Rb2NaNF6 (Fm-3m)

This crystal was built from Cs2NaNF6 (Fm-3m) by replacing Cs by Rb.

HSE06: hybrid DFT (our DFT code), gave the structure
G0W0@PBE: many-body GW (ABINIT), at the HSE06 geometry
r2SCAN: meta-GGA DFT (our DFT code), relaxed for itself

Computing times, on virtual CPUs of a shared AMD EPYC server
Method | k-points | One run
HSE06 (our DFT code) | 5×5×5 | 33 s on 2 CPUs
HSE06 (VASP) | 3×3×3 | not given
r2SCAN (our DFT code) | 5×5×5 | 12 s on 1 CPU
r2SCAN+D3(BJ) (our DFT code) | 5×5×5 | 8.8 s on 1 CPU
CAM-B3LYP (our DFT code) | 3×3×3 | 31 s on 1 CPU
G0W0@PBE (ABINIT) | 2×2×2 | not given
evGW0@r2SCAN (VASP) | 4×4×4 | not given
evGW0+BSE (VASP) | 4×4×4 | not given
One run is the wall time to compute the 10-atom cell from scratch, at fixed geometry with those k-points, plus any analysis of its bands, orbitals and charges, which differs between methods. Semilocal runs correct the energies, forces and stresses of HSE06 (VASP) for a coarse k-mesh, and a single run's time leaves them out. The time of a method with +BSE in its name includes its semilocal bands and screening, but not the run whose gap it borrows.

A machine-learned potential finds that this structure, once disturbed, distorts and gains at least 104 meV per atom. The G0W0@PBE gap is rough, as its k-mesh is coarse.

data_Rb2NaNF6
_symmetry_space_group_name_H-M 'Fm-3m'
_symmetry_Int_Tables_number 225
_cell_length_a 8.294
_cell_length_b 8.294
_cell_length_c 8.294
_cell_angle_alpha 90
_cell_angle_beta 90
_cell_angle_gamma 90
loop_
_atom_site_label
_atom_site_fract_x
_atom_site_fract_y
_atom_site_fract_z
N1 0 0 0
F1 0 0 0.2177
Na1 0 0 0.5
Rb1 0.25 0.25 0.25

Band gap (eV): HSE06 gives 4.25, G0W0@PBE gives 5.62, r2SCAN gives 3.21
Formation energy (eV/atom): HSE06 gives −1.458, r2SCAN gives −1.710
Volume per atom (Å³): HSE06 gives 14.27, r2SCAN gives 13.93
Harmonic-mean electron mass (m_e): HSE06 gives 1.396, r2SCAN gives 1.566

In HSE06 the gap is indirect. The self-consistent evGW0@r2SCAN in the program VASP gives a band gap of 6.06 eV. AK13 in the program VASP disagrees on the harmonic-mean electron mass, giving 3.142 m_e. CAM-B3LYP typically makes a semiconductor's gap 2.5 eV too wide. The hybrid CAM-B3LYP in our DFT code disagrees on the band gap, giving 7.20 eV. Excitons were added by the Bethe-Salpeter equation (evGW0+BSE, in VASP), on PBEsol bands moved rigidly to the gap of evGW0@r2SCAN. In tests, such excitons' binding energies lay up to 35% above those of published calculations. The ions are held still. In a polar crystal their screening weakens the real binding, at times severalfold if it is well under 1 eV. The equation's k-mesh and limited bands can put its refractive index 5% off, or 10% near the absorption edge. Too narrow a borrowed gap puts the excitons too low by as much, and an index too high. In evGW0+BSE, the lowest direct exciton's binding energy is 2.48 eV, the lowest bright exciton's energy is 4.27 eV and the mean refractive index at 589 nm is 1.70. The binding energy counts from the smallest direct gap, and that exciton is dark or weak.

At 0 K, PBEsol in the program GPAW finds no imaginary vibration at the zone centre, though r2SCAN+D3(BJ) in our DFT code finds it unstable, with imaginary vibration at the zone centre (down to 86i cm⁻¹).